Relaxed structures: SnSi3

The amount of Bi in SnSi3 was varied, by putting it in place of one Sn atom in cells of 40 and 16 atoms. In each cell the atoms and the lattice relaxed.

Bi substituting for Sn in SnSi3 (P-4m2), 10% Bi, relaxed in r2SCAN (VASP):
{"group": "I-4", "cell": {"a": 12.788, "c": 11.473}, "sites": [["Bi", "2a", 0, 0, 0], ["Si", "2c", 0, 0.5, 0.25], ["Si", "2d", 0, 0.5, 0.75], ["Si", "8g", 0.0497, 0.3503, 0.6379], ["Si", "8g", 0.0501, 0.8501, 0.3626], ["Si", "8g", 0.0505, 0.3504, 0.1381], ["Si", "8g", 0.0519, 0.8438, 0.8571], ["Si", "8g", 0.0992, 0.2011, 0.251], ["Si", "8g", 0.1015, 0.2004, 0.7486], ["Si", "8g", 0.2494, 0.75, 0.638], ["Sn", "2b", 0, 0, 0.5], ["Sn", "8g", 0.0999, 0.7, 0.5], ["Sn", "8g", 0.1003, 0.6986, 0.0016]]}

Bi substituting for Sn in SnSi3 (P-4m2), 10% Bi, relaxed in PBEsol (Quantum ESPRESSO):
{"group": "I-4", "cell": {"a": 12.752, "c": 11.459}, "sites": [["Bi", "2a", 0, 0, 0], ["Si", "2c", 0, 0.5, 0.25], ["Si", "2d", 0, 0.5, 0.75], ["Si", "8g", 0.05, 0.3505, 0.638], ["Si", "8g", 0.0501, 0.8501, 0.3625], ["Si", "8g", 0.0506, 0.3504, 0.1383], ["Si", "8g", 0.0518, 0.8435, 0.8564], ["Si", "8g", 0.0992, 0.201, 0.2511], ["Si", "8g", 0.1016, 0.2006, 0.7483], ["Si", "8g", 0.2492, 0.75, 0.6383], ["Sn", "2b", 0, 0, 0.5], ["Sn", "8g", 0.0997, 0.7, 0.5002], ["Sn", "8g", 0.1002, 0.699, 0.0017]]}

Bi substituting for Sn in SnSi3 (P-4m2), 10% Bi, relaxed in LDA (SIESTA):
{"group": "I-4", "cell": {"a": 12.727, "c": 11.451}, "sites": [["Bi", "2a", 0, 0, 0], ["Si", "2c", 0, 0.5, 0.25], ["Si", "2d", 0, 0.5, 0.75], ["Si", "8g", 0.0501, 0.3506, 0.6374], ["Si", "8g", 0.0502, 0.85, 0.363], ["Si", "8g", 0.0507, 0.3503, 0.1379], ["Si", "8g", 0.0518, 0.8432, 0.8564], ["Si", "8g", 0.0993, 0.2011, 0.2512], ["Si", "8g", 0.1017, 0.2008, 0.7481], ["Si", "8g", 0.2493, 0.7499, 0.6377], ["Sn", "2b", 0, 0, 0.5], ["Sn", "8g", 0.0997, 0.7, 0.5002], ["Sn", "8g", 0.1001, 0.6991, 0.0017]]}

Bi substituting for Sn in SnSi3 (P-4m2), 25% Bi, relaxed in r2SCAN (VASP):
{"group": "I-4m2", "cell": {"a": 8.098, "c": 11.54}, "sites": [["Bi", "2c", 0, 0.5, 0.25], ["Si", "8g", 0.2482, 0.2482, 0.5], ["Si", "8i", 0, 0.2406, 0.1067], ["Si", "8i", 0, 0.2511, 0.6124], ["Sn", "2d", 0, 0.5, 0.75], ["Sn", "4e", 0, 0, 0.2518]]}

Bi substituting for Sn in SnSi3 (P-4m2), 25% Bi, relaxed in PBEsol (Quantum ESPRESSO):
{"group": "I-4m2", "cell": {"a": 8.081, "c": 11.513}, "sites": [["Bi", "2c", 0, 0.5, 0.25], ["Si", "8g", 0.2481, 0.2481, 0.5], ["Si", "8i", 0, 0.2401, 0.1066], ["Si", "8i", 0, 0.2513, 0.6122], ["Sn", "2d", 0, 0.5, 0.75], ["Sn", "4e", 0, 0, 0.2523]]}

Bi substituting for Sn in SnSi3 (P-4m2), 25% Bi, relaxed in LDA (SIESTA):
{"group": "I-4m2", "cell": {"a": 8.074, "c": 11.48}, "sites": [["Bi", "2c", 0, 0.5, 0.25], ["Si", "8g", 0.2479, 0.2479, 0.5], ["Si", "8i", 0, 0.24, 0.1066], ["Si", "8i", 0, 0.2512, 0.6127], ["Sn", "2d", 0, 0.5, 0.75], ["Sn", "4e", 0, 0, 0.2521]]}
